Computed properties of LaSc3P4 (Cmmm)

This crystal was built from LaY3As4 (Cmmm) by replacing Y by Sc, then replacing As by P.

Method
The geometry is from r2SCAN (VASP, 450 eV cutoff) under symmetry constraints. Values from PBEsol (VASP) and the machine-learned potential MACE-MPA-0 follow a separate relaxation.

Computing times, on virtual CPUs of a shared Intel Xeon server
Method | k-points | One run
r2SCAN (VASP) | 6×6×10 | 2.2 min on 8 CPUs
PBEsol (VASP) | 6×6×10 | 3.2 min on 2 CPUs
HSE06 (VASP) | 6×6×10 | 47 min on 16 CPUs
MACE-MPA-0 | n/a | under 1 s on 1 CPU
One run is the wall time to compute the 8-atom cell from scratch, at fixed geometry with those k-points, plus any analysis of its bands, orbitals and charges, which differs between methods. HSE06 (VASP) takes its exact exchange from every second k-point along each axis.

The formation energy's elemental references include orthorhombic P. The density of states is a broadened average over interpolated bands, and can be 20% or more from the value at the Fermi level itself. The k-mesh alone can make changes of about 3% in the density of states, so its trend here is hardly resolved.

Structure
data_LaSc3P4
_symmetry_space_group_name_H-M 'Cmmm'
_symmetry_Int_Tables_number 65
_cell_length_a 7.82
_cell_length_b 11.047
_cell_length_c 3.911
_cell_angle_alpha 90
_cell_angle_beta 90
_cell_angle_gamma 90
loop_
_atom_site_label
_atom_site_fract_x
_atom_site_fract_y
_atom_site_fract_z
P1 0.2703 0 0.5
P2 0 0.2597 0
Sc1 0 0.5 0
Sc2 0.25 0.25 0.5
La1 0 0 0

Stability
At 0 K, MACE-MPA-0 finds no imaginary vibration in a supercell of 64 atoms.

Properties
Property | r2SCAN | PBEsol | MACE-MPA-0
Formation energy (eV/atom) | −1.646 | −1.470 | −1.451
Volume per atom (Å³) | 21.12 | 20.25 | 20.89
Bulk modulus (GPa) | n/a | n/a | 89
Density of states within 0.4 eV of E_F (states/eV per atom) | 0.11 | 0.17 | n/a

It has no band gap in r2SCAN, and the states at the Fermi level are mainly Sc d and P p. It has none in HSE06 either. r2SCAN in the program GPAW has no result, as it didn't converge within the allowed steps.